Monoclinic Nb2Pt2S6TeSe from first principles

This crystal was modelled from NbPtS3Se (Pm; itself made from PtS2 by substitution) by replacing 50% of the Se by Te in an ordered pattern.

Method
The geometry is from r2SCAN+D3(BJ) (our DFT code, 500 eV cutoff) under symmetry constraints. Values from the hybrid HSE06+D3(BJ) (our DFT code) follow a separate relaxation.

Computing times, on virtual CPUs of a shared AMD EPYC server
Method | k-points | One run
r2SCAN+D3(BJ) (our DFT code) | 6×6×6 | 3 min on 1 CPU
r2SCAN+rVV10 (VASP) | 6×6×6 | not given
HSE06+D3(BJ) (our DFT code) | 6×6×6 | 2.5 min on 8 CPUs
One run is the wall time to compute the 12-atom cell from scratch, at fixed geometry with those k-points, plus any analysis of its bands, orbitals and charges, which differs between methods.

The formation energy's elemental references include the S8 molecule. HSE06+D3(BJ) (our DFT code): In tests on layered crystals, this functional made a layer's own lattice about 1% too small, and put the layers about 3% too close. HSE06+D3(BJ) tends to make a metal's bands too wide and its moments too large, so a GGA is often nearer to measurement. The density of states is a broadened average over interpolated bands, and can be 20% or more from the value at the Fermi level itself.

Structure
The crystal is monoclinic (Cm). Its primitive cell in extended XYZ format, in Å:
12
Lattice="-5.7347 -3.5265 -0.0739 5.7347 -3.5265 0.0739 0.08 -3.5265 5.9902" pbc="T T T"
S 1.54 -5.262 5.02
S 1.54 -8.844 5.02
S -1.859 -3.526 3.737
S -1.536 -7.053 3.913
S -1.13 -1.716 0.948
S -1.13 -5.337 0.948
Te 1.693 -7.053 2.097
Se 1.41 -3.526 1.921
Nb -0.092 -5.119 3.334
Nb 5.642 -5.46 3.408
Pt 0.137 -3.526 5.846
Pt 0.079 -7.053 5.812

Properties
Property | Method and value
Formation energy (eV/atom) | r2SCAN+D3(BJ) gives −0.722, HSE06+D3(BJ) gives −0.721
Volume per atom (Å³) | r2SCAN+D3(BJ) gives 20.19, HSE06+D3(BJ) gives 18.85
Bulk modulus (GPa) | r2SCAN+D3(BJ) gives 51
Density of states within 0.4 eV of E_F (states/eV per atom) | r2SCAN+D3(BJ) gives 0.36, HSE06+D3(BJ) gives 0.18

It has no band gap in r2SCAN+D3(BJ), and the states at the Fermi level are mainly Nb d and S p. It has none in HSE06+D3(BJ) either. The tight-binding model GFN1-xTB disagrees on the density of states within 0.4 eV of E_F, giving 0.61 states/eV per atom. BEEF-vdW in the program VASP disagrees on the volume per atom, giving 21.63 Å³.

Stability
At 0 K, rVV10 in our DFT code finds no imaginary vibration at the zone centre. Its r2SCAN+D3(BJ) energy of mixing from NbPtS3Se and NbPtS3Te in the Pm structure is −7 meV/atom.